Relaxed structures: Ta5Ru

Films of Ta5Ru with (010) faces were cut to different thicknesses. Each has the bulk's composition, and bare surfaces. Indices refer to the conventional cell of the ordered crystal (Cmmm). On the cubic axes of the simpler crystal in which Ru and Ta aren't told apart, (010) is of the type {110}. The in-plane lattice was held at the bulk's, and all atoms relaxed.

Ta5Ru (Cmmm), relaxed in PBEsol (VASP):
{"group": "Cmmm", "cell": {"a": 4.609, "b": 13.663, "c": 3.204}, "sites": [["Ru", "2c", 0, 0.5, 0.5], ["Ta", "2a", 0, 0, 0], ["Ta", "4i", 0, 0.3381, 0], ["Ta", "4j", 0, 0.1669, 0.5]]}

The (010) surface of Ta5Ru (Cmmm), 6.8 Å film, relaxed in r2SCAN (VASP):
6
Lattice="3.2229 0 0 0 4.6468 0 0 0 17.5596" pbc="T T F"
Ta 1.611 2.323 6.513
Ta 0 0 6.613
Ru 1.611 0 8.78
Ta 0 2.323 8.78
Ta 0 0 10.946
Ta 1.611 2.323 11.047

The (010) surface of Ta5Ru (Cmmm), 6.8 Å film, relaxed in PBEsol (VASP):
6
Lattice="3.2039 0 0 0 4.6087 0 0 0 17.5596" pbc="T T F"
Ta 1.602 2.304 6.533
Ta 0 0 6.627
Ru 1.602 0 8.78
Ta 0 2.304 8.78
Ta 0 0 10.933
Ta 1.602 2.304 11.026

The (010) surface of Ta5Ru (Cmmm), 13.7 Å film, relaxed in r2SCAN (VASP):
12
Lattice="3.2229 0 0 0 4.6468 0 0 0 24.3915" pbc="T T F"
Ta 1.611 2.323 6.487
Ta 0 0 6.625
Ta 0 2.323 8.74
Ru 1.611 0 8.751
Ta 0 0 11.013
Ta 1.611 2.323 11.049
Ta 1.611 0 13.343
Ta 0 2.323 13.379
Ru 1.611 2.323 15.64
Ta 0 0 15.652
Ta 0 2.323 17.767
Ta 1.611 0 17.905

The (010) surface of Ta5Ru (Cmmm), 13.7 Å film, relaxed in PBEsol (VASP):
12
Lattice="3.2039 0 0 0 4.6087 0 0 0 24.3915" pbc="T T F"
Ta 1.602 2.304 6.535
Ta 0 0 6.654
Ru 1.602 0 8.776
Ta 0 2.304 8.768
Ta 0 0 11.019
Ta 1.602 2.304 11.05
Ta 1.602 0 13.341
Ta 0 2.304 13.372
Ta 0 0 15.623
Ru 1.602 2.304 15.616
Ta 0 2.304 17.737
Ta 1.602 0 17.856

The (010) surface of Ta5Ru (Cmmm), 20.5 Å film, relaxed in r2SCAN (VASP):
18
Lattice="3.2229 0 0 0 4.6468 0 0 0 31.2233" pbc="T T F"
Ta 1.611 2.323 6.466
Ta 0 0 6.597
Ru 1.611 0 8.729
Ta 0 2.323 8.718
Ta 0 0 10.981
Ta 1.611 2.323 11.032
Ta 1.611 0 13.315
Ta 0 2.323 13.382
Ta 0 0 15.612
Ru 1.611 2.323 15.612
Ta 0 2.323 17.842
Ta 1.611 0 17.908
Ta 0 0 20.243
Ta 1.611 2.323 20.191
Ru 1.611 0 22.494
Ta 0 2.323 22.506
Ta 0 0 24.626
Ta 1.611 2.323 24.757

The (010) surface of Ta5Ru (Cmmm), 20.5 Å film, relaxed in PBEsol (VASP):
18
Lattice="3.2039 0 0 0 4.6087 0 0 0 31.2233" pbc="T T F"
Ta 1.602 2.304 6.529
Ta 0 0 6.648
Ru 1.602 0 8.774
Ta 0 2.304 8.766
Ta 0 0 11.011
Ta 1.602 2.304 11.057
Ta 1.602 0 13.336
Ta 0 2.304 13.393
Ta 0 0 15.612
Ru 1.602 2.304 15.612
Ta 0 2.304 17.83
Ta 1.602 0 17.888
Ta 0 0 20.212
Ta 1.602 2.304 20.167
Ru 1.602 0 22.45
Ta 0 2.304 22.457
Ta 0 0 24.575
Ta 1.602 2.304 24.694
